Relaxed structures: In2GaAlP4

The amount of Si in strained In2GaAlP4 was varied, by putting it in place of one In atom (site 1 of 2) in cells of 32 and 16 atoms. In each cell the atoms and the lattice normal to the strained plane relaxed.

In2GaAlP4 (Cm), under -2% of biaxial strain in the (001) plane (on the ordered crystal's own axes), relaxed in PBEsol:
{"group": "Cm", "cell": {"a": 12.997, "b": 3.918, "c": 7.045, "beta": 98.9}, "sites": [["Al", "2a", 0.0032, 0, 0.0043], ["Ga", "2a", 0.2485, 0.5, 0.2453], ["In", "2a", 0.2528, 0, 0.7547], ["In", "2a", 0.4983, 0, 0.4913], ["P", "2a", 0.0573, 0, 0.7014], ["P", "2a", 0.0663, 0.5, 0.1731], ["P", "2a", 0.3026, 0, 0.4208], ["P", "2a", 0.321, 0.5, 0.9592]]}

In2GaAlP4 (Cm), under -2% of biaxial strain in the (001) plane (on the ordered crystal's own axes), relaxed in r2SCAN+D3(BJ)-ATM:
{"group": "Cm", "cell": {"a": 12.997, "b": 3.918, "c": 7.045, "beta": 98.9}, "sites": [["Al", "2a", 0.0033, 0, 0.0044], ["Ga", "2a", 0.2483, 0.5, 0.2449], ["In", "2a", 0.2528, 0, 0.7548], ["In", "2a", 0.4983, 0, 0.4913], ["P", "2a", 0.0572, 0, 0.7021], ["P", "2a", 0.0663, 0.5, 0.1726], ["P", "2a", 0.3024, 0, 0.4204], ["P", "2a", 0.3214, 0.5, 0.9596]]}

Si substituting for In (site 1 of 2) in In2GaAlP4 (Cm), under -2% of biaxial strain in the (001) plane (on the ordered crystal's own axes), 12.5% Si, relaxed in PBEsol:
32
Lattice="-5.8776 6.4982 -0.009 1.9696 5.3435 -6.9285 -1.9489 -7.653 -6.8873" pbc="T T T"
Al -5.836 4.144 -13.738
P -3.837 3.467 -12.647
Ga -3.894 1.168 -12.125
P -1.938 0.535 -10.872
In -3.903 4.767 -10.462
Si -1.941 -1.698 -10.388
P -3.745 -2.181 -9.097
P -6.015 4.35 -9.093
P -1.952 4.211 -8.961
In -1.954 1.719 -8.603
In -5.901 1.83 -8.63
In -3.922 8.266 -8.621
P -1.938 -5.388 -7.177
P -3.946 1.152 -7.206
P 0.008 1.169 -7.152
P -1.925 7.629 -7.248
Al -3.881 -1.173 -6.927
Al -0.052 -1.162 -6.892
Al -1.928 5.318 -6.872
P -3.935 4.692 -5.774
P -1.981 -1.852 -5.692
P 0.017 4.807 -5.528
Ga -1.953 -4.162 -5.192
Ga -3.918 2.411 -5.227
Ga -0.002 2.446 -5.171
P -5.861 1.891 -3.996
P -1.967 1.892 -4.008
P -3.91 8.397 -4.016
In -3.911 5.925 -3.553
In -1.954 -0.575 -3.5
P -5.858 5.411 -2.031
In -1.925 2.957 -1.726

Si substituting for In (site 1 of 2) in In2GaAlP4 (Cm), under -2% of biaxial strain in the (001) plane (on the ordered crystal's own axes), 12.5% Si, relaxed in r2SCAN+D3(BJ)-ATM:
32
Lattice="-5.8776 6.4982 -0.0352 1.95 5.3537 -6.9116 -1.9684 -7.6428 -6.8624" pbc="T T T"
Al -5.874 4.168 -13.726
P -3.883 3.49 -12.637
Ga -3.933 1.196 -12.105
P -1.981 0.545 -10.857
Si -1.972 -1.679 -10.366
In -3.937 4.782 -10.449
P -3.765 -2.16 -9.073
P -6.056 4.358 -9.09
P -1.984 4.222 -8.948
In -1.967 1.73 -8.585
In -5.906 1.842 -8.612
In -3.937 8.282 -8.616
P -1.956 -5.383 -7.153
P -3.956 1.148 -7.19
P -1.945 7.635 -7.242
P -0.011 1.171 -7.13
Al -3.898 -1.166 -6.908
Al -0.071 -1.157 -6.873
Al -1.95 5.329 -6.867
P -3.958 4.699 -5.787
P -2.002 -1.849 -5.683
P -0.004 4.817 -5.531
Ga -1.967 -4.156 -5.175
Ga -3.931 2.421 -5.227
Ga -0.016 2.457 -5.157
P -5.878 1.895 -4.009
P -1.984 1.903 -4.004
P -3.929 8.408 -4.03
In -3.91 5.935 -3.566
In -1.96 -0.566 -3.494
P -5.86 5.416 -2.049
In -1.919 2.968 -1.724

Si substituting for In (site 1 of 2) in In2GaAlP4 (Cm), under -2% of biaxial strain in the (001) plane (on the ordered crystal's own axes), 25% Si, relaxed in PBEsol:
16
Lattice="1.9592 -6.4981 -0.0194 7.8368 0 -0.0132 3.9066 1.1906 6.8437" pbc="T T T"
Al 3.92 -0.02 0.026
Al 7.828 -0.044 0.02
P 1.948 -0.692 1.179
P 5.889 -0.567 1.314
Ga 9.789 -2.991 1.669
Ga 5.881 -2.932 1.689
P 7.833 -3.647 2.89
P 3.919 -3.435 2.879
In 3.909 -5.896 3.321
Si 7.825 -5.903 3.355
P 7.695 0.137 4.705
P 4.041 0.172 4.716
In 7.802 -2.395 5.113
In 3.935 -2.33 5.142
P 9.789 -2.973 6.53
P 5.869 -3.041 6.552

Si substituting for In (site 1 of 2) in In2GaAlP4 (Cm), under -2% of biaxial strain in the (001) plane (on the ordered crystal's own axes), 25% Si, relaxed in r2SCAN+D3(BJ)-ATM:
16
Lattice="1.9591 -6.4982 -0.0202 7.8368 0 -0.0065 3.9125 1.1933 6.8466" pbc="T T T"
Al 3.919 -0.024 0.029
Al 7.83 -0.042 0.026
P 1.947 -0.691 1.18
P 5.889 -0.57 1.304
Ga 9.79 -2.99 1.675
Ga 5.881 -2.932 1.688
P 7.833 -3.648 2.896
P 3.92 -3.431 2.877
In 3.914 -5.895 3.326
Si 7.83 -5.903 3.362
P 7.698 0.146 4.717
P 4.048 0.175 4.724
In 7.809 -2.387 5.118
In 3.939 -2.33 5.145
P 9.792 -2.977 6.539
P 5.875 -3.039 6.557
